Relaxed structures: Ga4PN3

Hydrostatic pressure was applied to Ga4PN3. The atoms and the lattice relaxed at each pressure.

Ga4PN3 (P-43m), relaxed in PBE+D3(BJ) (CP2K):
{"group": "P-43m", "cell": {"a": 4.779}, "sites": [["Ga", "4e", 0.2692, 0.2692, 0.2692], ["N", "3c", 0, 0.5, 0.5], ["P", "1a", 0, 0, 0]]}

Ga4PN3 (P-43m), at 5 GPa, relaxed in PBE (Quantum ESPRESSO):
{"group": "P-43m", "cell": {"a": 4.748}, "sites": [["Ga", "4e", 0.2697, 0.2697, 0.2697], ["N", "3c", 0, 0.5, 0.5], ["P", "1a", 0, 0, 0]]}

Ga4PN3 (P-43m), at 5 GPa, relaxed in LDA (VASP):
{"group": "P-43m", "cell": {"a": 4.657}, "sites": [["Ga", "4e", 0.27, 0.27, 0.27], ["N", "3c", 0, 0.5, 0.5], ["P", "1a", 0, 0, 0]]}

Ga4PN3 (P-43m), at 10 GPa, relaxed in PBE (Quantum ESPRESSO):
{"group": "P-43m", "cell": {"a": 4.7}, "sites": [["Ga", "4e", 0.27, 0.27, 0.27], ["N", "3c", 0, 0.5, 0.5], ["P", "1a", 0, 0, 0]]}

Ga4PN3 (P-43m), at 10 GPa, relaxed in LDA (VASP):
{"group": "P-43m", "cell": {"a": 4.616}, "sites": [["Ga", "4e", 0.2703, 0.2703, 0.2703], ["N", "3c", 0, 0.5, 0.5], ["P", "1a", 0, 0, 0]]}

Ga4PN3 (P-43m), at 15 GPa, relaxed in PBE (Quantum ESPRESSO):
{"group": "P-43m", "cell": {"a": 4.658}, "sites": [["Ga", "4e", 0.2702, 0.2702, 0.2702], ["N", "3c", 0, 0.5, 0.5], ["P", "1a", 0, 0, 0]]}

Ga4PN3 (P-43m), at 15 GPa, relaxed in LDA (VASP):
{"group": "P-43m", "cell": {"a": 4.58}, "sites": [["Ga", "4e", 0.2705, 0.2705, 0.2705], ["N", "3c", 0, 0.5, 0.5], ["P", "1a", 0, 0, 0]]}

Ga4PN3 (P-43m), at 15 GPa, relaxed in PBE+D3(BJ) (CP2K):
{"group": "P-43m", "cell": {"a": 4.64}, "sites": [["Ga", "4e", 0.27, 0.27, 0.27], ["N", "3c", 0, 0.5, 0.5], ["P", "1a", 0, 0, 0]]}
